Relaxed structures: Pb2TiSnO6

In Pb2TiSnO6, every Ti atom was replaced by Zr, Nb or Hf. Each began in the structure of Pb2TiSnO6, and the atoms and the lattice relaxed within its symmetry.

Pb2HfSnO6 (Fm-3m), unstable to distortion according to a learned potential, relaxed in PBE (ABINIT):
{"group": "Fm-3m", "cell": {"a": 8.271}, "sites": [["Hf", "4a", 0, 0, 0], ["O", "24e", 0, 0, 0.2504], ["Pb", "8c", 0.25, 0.25, 0.25], ["Sn", "4b", 0, 0, 0.5]]}

Pb2HfSnO6 (Fm-3m), held on the lattice of Pb2TiSnO6, relaxed in PBE (ABINIT):
{"group": "Fm-3m", "cell": {"a": 8.085}, "sites": [["Hf", "4a", 0, 0, 0], ["O", "24e", 0, 0, 0.2508], ["Pb", "8c", 0.25, 0.25, 0.25], ["Sn", "4b", 0, 0, 0.5]]}
